Computed properties of LaTiAs (P4/nmm)

LaTiAs was derived from LaZrAs (P4/nmm) by replacing Zr by Ti.

Method
r2SCAN: meta-GGA DFT (our DFT code), gave the structure
HSE06: hybrid DFT (our DFT code), relaxed for itself

Computing times, on virtual CPUs of a shared AMD EPYC server
Method | k-points | One run
r2SCAN (our DFT code) | 9×9×5 | 53 s on 1 CPU
SCAN (VASP) | 9×9×5 | not given
MS-PBEl (VASP) | 9×9×5 | not given
HSE06 (our DFT code) | 7×7×4 | 49 s on 4 CPUs
HSEsol (our DFT code) | 7×7×4 | 42 s on 4 CPUs
One run is the wall time to compute the 6-atom cell from scratch, at fixed geometry with those k-points, plus any analysis of its bands, orbitals and charges, which differs between methods.

The plasma energy is the unscreened one, from the bands' slopes on the Fermi surface, which was sampled on a fine grid of its own, and not on the k-mesh. It is not the plasmon's energy, which is shifted by transitions between bands. Among metals that have been measured, Drude fits to optical data mostly come within 10% of such values for simple and noble metals. They are up to about 40% lower for transition metals and their compounds, and lower still for strongly correlated ones. The mean over directions is a root mean square. The resistivity is only the part that phonons cause in a perfect, ordered crystal, by the Boltzmann equation with harmonic phonons and no thermal expansion. In tests, half of 74 compounds measured 1.1 to 2 times r2SCAN's value, or 1.2 to 2.1 times PBEsol's, in part from their defects. A quarter measured more, carbides often several times as much, and a few about a third less than was computed. The mean over directions is the inverse of the mean conductivity, and is near a polycrystal's value. HSE06 tends to make a metal's bands too wide and its moments too large, so a GGA is often nearer to measurement.

Structure
The crystal is tetragonal (P4/nmm). Its primitive cell in fractional coordinates:
a, b, c = 4.062, 4.062, 8.253 Å; α, β, γ = 90°, 90°, 90°
As 0.5 0 0.7854
As 0 0.5 0.2146
Ti 0 0 0
Ti 0.5 0.5 0
La 0.5 0 0.3504
La 0 0.5 0.6496

Properties
Formation energy (eV/atom): r2SCAN gives −1.070, HSE06 gives −1.072
Volume per atom (Å³): r2SCAN gives 22.69, HSE06 gives 22.50
Resistivity from phonons at 300 K (mean over directions), in μΩ cm: r2SCAN gives 42.8
Drude plasma energy (mean over directions), in eV: r2SCAN gives 2.74

It has no band gap in r2SCAN, and the states at the Fermi level are mainly La d and Ti d. It has none in HSE06 or HSEsol either. WC in the program GPAW has no result, as it didn't converge within the allowed steps.

Stability
At 0 K, r2SCAN finds no imaginary vibration in a supercell of 108 atoms.